Relaxed structures: CuBi

In CuBi, every Cu atom was replaced by Ni, Pd or Ag. Each began in the structure of CuBi, and the atoms and the lattice relaxed within its symmetry.

CuBi (Fm-3m), unstable to distortion according to a learned potential, relaxed in PBEsol (VASP):
{"group": "Fm-3m", "cell": {"a": 5.523}, "sites": [["Bi", "4a", 0, 0, 0], ["Cu", "4b", 0, 0, 0.5]]}

CuBi (Fm-3m), unstable to distortion according to a learned potential, relaxed in r2SCAN (VASP):
{"group": "Fm-3m", "cell": {"a": 5.576}, "sites": [["Bi", "4a", 0, 0, 0], ["Cu", "4b", 0, 0, 0.5]]}

NiBi (Fm-3m), unstable to distortion according to a learned potential, relaxed in PBEsol (VASP):
{"group": "Fm-3m", "cell": {"a": 5.364}, "sites": [["Bi", "4a", 0, 0, 0], ["Ni", "4b", 0, 0, 0.5]]}

NiBi (Fm-3m), unstable to distortion according to a learned potential, relaxed in r2SCAN (VASP):
{"group": "Fm-3m", "cell": {"a": 5.409}, "sites": [["Bi", "4a", 0, 0, 0], ["Ni", "4b", 0, 0, 0.5]]}

PdBi (Fm-3m), relaxed in PBEsol (VASP):
{"group": "Fm-3m", "cell": {"a": 5.633}, "sites": [["Bi", "4a", 0, 0, 0], ["Pd", "4b", 0, 0, 0.5]]}

PdBi (Fm-3m), relaxed in r2SCAN (VASP):
{"group": "Fm-3m", "cell": {"a": 5.681}, "sites": [["Bi", "4a", 0, 0, 0], ["Pd", "4b", 0, 0, 0.5]]}

AgBi (Fm-3m), unstable to distortion according to a learned potential, relaxed in PBEsol (VASP):
{"group": "Fm-3m", "cell": {"a": 5.837}, "sites": [["Ag", "4b", 0, 0, 0.5], ["Bi", "4a", 0, 0, 0]]}

AgBi (Fm-3m), unstable to distortion according to a learned potential, relaxed in r2SCAN (VASP):
{"group": "Fm-3m", "cell": {"a": 5.903}, "sites": [["Ag", "4b", 0, 0, 0.5], ["Bi", "4a", 0, 0, 0]]}

NiBi (Fm-3m), held on the lattice of CuBi, spin-polarized, relaxed in PBEsol (VASP):
{"group": "Fm-3m", "cell": {"a": 5.523}, "sites": [["Bi", "4a", 0, 0, 0], ["Ni", "4b", 0, 0, 0.5]]}

NiBi (Fm-3m), held on the lattice of CuBi, spin-polarized, relaxed in r2SCAN (VASP):
{"group": "Fm-3m", "cell": {"a": 5.576}, "sites": [["Bi", "4a", 0, 0, 0], ["Ni", "4b", 0, 0, 0.5]]}
